Crystal record: InGa4PAs4 (Cm)

The starting structure is that of GaAs (F-43m), with 1/5 of the Ga replaced by In and 1/5 of the As replaced by P in one ordered arrangement.

How was it computed?
We optimised the atoms and lattice with plane-wave PBE in VASP, keeping the symmetry. For comparison we relaxed it with the machine-learned potential MACE-MPA-0.

Computing times, on virtual CPUs of a shared server
Method | k-points | One run
PBE (VASP) | 6×6×6 | 2.6 min on 4 CPUs
r2SCAN (VASP) | 6×6×6 | 6.3 min on 16 CPUs
MACE-MPA-0 | n/a | under 1 s on 1 CPU
One run is the wall time to compute the 10-atom cell from scratch, at fixed geometry with those k-points, plus any analysis of its bands, orbitals and charges, which differs between methods.

The formation energy's elemental references include orthorhombic P.

Where are the atoms?
The crystal is monoclinic (Cm). Its primitive cell in JSON:
{"lattice_angstrom": [[0.0, -4.0892, 0.0], [-6.7726, 2.0446, -0.0055], [-1.8541, 2.0446, -8.7353]], "species": ["P", "Ga", "Ga", "Ga", "Ga", "As", "As", "As", "As", "In"], "fractional": [[0.1984, 0.3502, 0.0466], [0.0083, 0.0072, 0.0095], [0.792, 0.4008, 0.1831], [0.5955, 0.7928, 0.3982], [0.2048, 0.5985, 0.8111], [0.7874, 0.1474, 0.4273], [0.6126, 0.5678, 0.6574], [0.4055, 0.9437, 0.8674], [0.996, 0.7414, 0.2506], [0.3995, 0.2002, 0.5988]]}

In has 4 As at 2.62 to 2.65 Å.

What does the calculation predict?
Method | Formation energy (eV/atom) | Bulk modulus (GPa)
PBE | −0.322 | n/a
MACE-MPA-0 | −0.329 | 63

The tight-binding model GFN1-xTB has no result, as it failed a test of convergence.

What is known of its stability?
At 0 K, PBE finds no imaginary vibration at the zone centre.